Relaxed structures: Sc4PdNi3

In Sc4PdNi3, every Ni atom was replaced by Co or Pt. Each began in the structure of Sc4PdNi3, and the atoms and the lattice relaxed within its symmetry.

Sc4PdNi3 (R-3m), relaxed in SG4 (VASP):
{"group": "R-3m", "cell": {"a": 4.483, "c": 21.958}, "sites": [["Ni", "3a", 0, 0, 0], ["Ni", "6c", 0, 0, 0.2495], ["Pd", "3b", 0, 0, 0.5], ["Sc", "6c", 0, 0, 0.1221], ["Sc", "6c", 0, 0, 0.3723]]}

Sc4PdCo3 (R-3m), relaxed in PBEsol (VASP):
{"group": "R-3m", "cell": {"a": 4.421, "c": 21.624}, "sites": [["Co", "3a", 0, 0, 0], ["Co", "6c", 0, 0, 0.2503], ["Pd", "3b", 0, 0, 0.5], ["Sc", "6c", 0, 0, 0.1211], ["Sc", "6c", 0, 0, 0.3716]]}

Sc4PdCo3 (R-3m), relaxed in SG4 (VASP):
{"group": "R-3m", "cell": {"a": 4.431, "c": 21.675}, "sites": [["Co", "3a", 0, 0, 0], ["Co", "6c", 0, 0, 0.2502], ["Pd", "3b", 0, 0, 0.5], ["Sc", "6c", 0, 0, 0.1212], ["Sc", "6c", 0, 0, 0.3717]]}

Sc4PdPt3 (R-3m), relaxed in PBEsol (VASP):
{"group": "R-3m", "cell": {"a": 4.612, "c": 22.608}, "sites": [["Pd", "3b", 0, 0, 0.5], ["Pt", "3a", 0, 0, 0], ["Pt", "6c", 0, 0, 0.2488], ["Sc", "6c", 0, 0, 0.1245], ["Sc", "6c", 0, 0, 0.3745]]}

Sc4PdPt3 (R-3m), relaxed in SG4 (VASP):
{"group": "R-3m", "cell": {"a": 4.615, "c": 22.617}, "sites": [["Pd", "3b", 0, 0, 0.5], ["Pt", "3a", 0, 0, 0], ["Pt", "6c", 0, 0, 0.249], ["Sc", "6c", 0, 0, 0.1245], ["Sc", "6c", 0, 0, 0.3745]]}

Sc4PdPt3 (R-3m), held on the lattice of Sc4PdNi3, relaxed in r2SCAN (VASP):
{"group": "R-3m", "cell": {"a": 4.513, "c": 22.114}, "sites": [["Pd", "3b", 0, 0, 0.5], ["Pt", "3a", 0, 0, 0], ["Pt", "6c", 0, 0, 0.2491], ["Sc", "6c", 0, 0, 0.1248], ["Sc", "6c", 0, 0, 0.3748]]}

Sc4PdPt3 (R-3m), held on the lattice of Sc4PdNi3, relaxed in PBEsol (VASP):
{"group": "R-3m", "cell": {"a": 4.474, "c": 21.918}, "sites": [["Pd", "3b", 0, 0, 0.5], ["Pt", "3a", 0, 0, 0], ["Pt", "6c", 0, 0, 0.2493], ["Sc", "6c", 0, 0, 0.1249], ["Sc", "6c", 0, 0, 0.3749]]}

Sc4PdPt3 (R-3m), held on the lattice of Sc4PdNi3, relaxed in SG4 (VASP):
{"group": "R-3m", "cell": {"a": 4.483, "c": 21.958}, "sites": [["Pd", "3b", 0, 0, 0.5], ["Pt", "3a", 0, 0, 0], ["Pt", "6c", 0, 0, 0.2494], ["Sc", "6c", 0, 0, 0.1249], ["Sc", "6c", 0, 0, 0.3749]]}
